CdHg4S5 (P3m1)

CdHg4S5 was derived from CdZn4S5 (P3m1) by replacing Zn by Hg.

The geometry is from PBEsol (VASP, 450 eV cutoff) under symmetry constraints. Values from the machine-learned potential PET-OMat-S follow a separate relaxation.

Computing times, on virtual CPUs of a shared server
Method | k-points | Work | Runs | Total CPU time
PBEsol (VASP) | 6×6×1 or 7×7×1 | 4 cells of 20 atoms, relaxed | 38 | 2 h
MS2 (VASP) | 6×6×1 or 7×7×1 | 4 cells of 20 atoms, fixed geometry | 22 | 8.7 h
PET-OMat-S | n/a | 4 cells of 20 atoms, relaxed, some with phonons and elastic constants | 315 | 2.5 min
This crystal was computed as one of a series. A total includes any relaxation, mostly from another method's geometry, and further runs for band edges, spin states, other properties or references, whose cells and meshes can differ.

The formation energy's elemental references include the S8 molecule.

Formation energy (eV/atom): PBEsol gives −0.260, PET-OMat-S gives −0.228
Volume per atom (Å³): PBEsol gives 25.40, PET-OMat-S gives 26.85
Bulk modulus (GPa): PET-OMat-S gives 51

It has no band gap in PBEsol. In GPAW, PBEsol gives a formation energy of −0.304 eV/atom.

At 0 K, PET-OMat-S finds no imaginary vibration in a supercell of 80 atoms.

Trigonal, P3m1 (No. 156), with a = 4.160 Å, c = 33.894 Å
S 1b (1/3, 2/3, 0.0259), 1b (1/3, 2/3, 0.2248), 1b (1/3, 2/3, 0.4239), 1b (1/3, 2/3, 0.6247), 1b (1/3, 2/3, 0.8254), 1c (2/3, 1/3, 0.1244), 1c (2/3, 1/3, 0.3233), 1c (2/3, 1/3, 0.5243), 1c (2/3, 1/3, 0.7251), 1c (2/3, 1/3, 0.9257)
Hg 1b (1/3, 2/3, 0.4992), 1b (1/3, 2/3, 0.7001), 1b (1/3, 2/3, 0.9009), 1c (2/3, 1/3, 0.0012), 1c (2/3, 1/3, 0.1998), 1c (2/3, 1/3, 0.3987), 1c (2/3, 1/3, 0.5996), 1c (2/3, 1/3, 0.8005)
Cd 1b (1/3, 2/3, 0.1009), 1b (1/3, 2/3, 0.2997)

Cd has 4 S at 2.53 to 2.54 Å; Hg has 4 S at 2.54 to 2.56 Å.